Relaxed structures: ZrO2

Superlattices of ZrO2 and HfO2 were built with (001) interfaces. Each has n planes of Zr and then n of Hf, and n was varied. Each stands free: its atoms and lattice relaxed, so the two kinds of layer share one in-plane lattice. The two pure crystals are given unstrained, in the same structure.

HfZrO4 (I-4m2), 1 + 1 superlattice, relaxed in PBEsol (VASP):
{"group": "I-4m2", "cell": {"a": 3.986, "c": 10.565}, "sites": [["Hf", "2a", 0, 0, 0], ["O", "4e", 0, 0, 0.1999], ["O", "4f", 0, 0.5, 0.5464], ["Zr", "2d", 0, 0.5, 0.75]]}

HfZrO4 (Pmma), 2 + 2 superlattice, relaxed in PBEsol (VASP):
{"group": "Pmma", "cell": {"a": 3.986, "b": 3.986, "c": 10.567}, "sites": [["Hf", "2e", 0.25, 0, 0.3769], ["O", "2e", 0.25, 0, 0.1768], ["O", "2e", 0.25, 0, 0.5769], ["O", "2f", 0.25, 0.5, 0.3304], ["O", "2f", 0.25, 0.5, 0.9233], ["Zr", "2f", 0.25, 0.5, 0.1269]]}
